Triclinic Ti4CoNiAl4 from first principles

This crystal was modelled from Ti2CoAl2 (C2/m; itself made from Al by substitution) by replacing 50% of the Co by Ir in an ordered pattern, then replacing Ir by Ni.

Structure relaxed by r2SCAN in our DFT code. Relaxed separately: the hybrid HSE06 (our DFT code) and PBEsol (our DFT code).

Computing times, on virtual CPUs of a shared AMD EPYC server
Method | k-points | One run
r2SCAN (our DFT code) | 7×6×6 | 2 min on 1 CPU
PBEsol (our DFT code) | 7×6×6 | 75 s on 1 CPU
OFR2 (VASP) | 7×6×6 | not given
r2SCAN (our DFT code, second run) | 7×6×6 | 2.2 min on 2 CPUs
HSE06 (our DFT code) | 7×6×6 | 93 s on 6 CPUs
One run is the wall time to compute the 10-atom cell from scratch, at fixed geometry with those k-points, plus any analysis of its bands, orbitals and charges, which differs between methods.

The properties listed below are for a state with no moment on Co or Ni. HSE06 tends to make a metal's bands too wide and its moments too large, so a GGA is often nearer to measurement. The density of states is a broadened average over interpolated bands, and can be 20% or more from the value at the Fermi level itself.

{"space_group": "P-1 (No. 2)", "abc_angstrom": [5.066, 5.436, 5.766], "angles": [74.55, 73.48, 89.27], "sites": [["Al", "2i", 0.8441, 0.3237, 0.2085], ["Al", "2i", 0.1567, 0.6763, 0.2924], ["Ti", "2i", 0.2878, 0.1153, 0.3968], ["Ti", "2i", 0.2895, 0.1087, 0.9025], ["Ni", "1h", 0.5, 0.5, 0.5], ["Co", "1e", 0.5, 0.5, 0]]}

Property | Method and value
Formation energy (eV/atom) | r2SCAN gives −0.371, HSE06 gives −0.338, PBEsol gives −0.374
Volume per atom (Å³) | r2SCAN gives 14.64, HSE06 gives 14.58, PBEsol gives 14.45
Bulk modulus (GPa) | PBEsol gives 134
Density of states at E_F (states/eV per atom) | r2SCAN gives 0.72, HSE06 gives 0.41, PBEsol gives 0.86
Shear modulus (GPa) | PBEsol gives 64
Debye temperature from elasticity (K) | PBEsol gives 499

It has no band gap in r2SCAN. It has none in HSE06 either.

At 0 K, r2SCAN finds no imaginary vibration at the zone centre.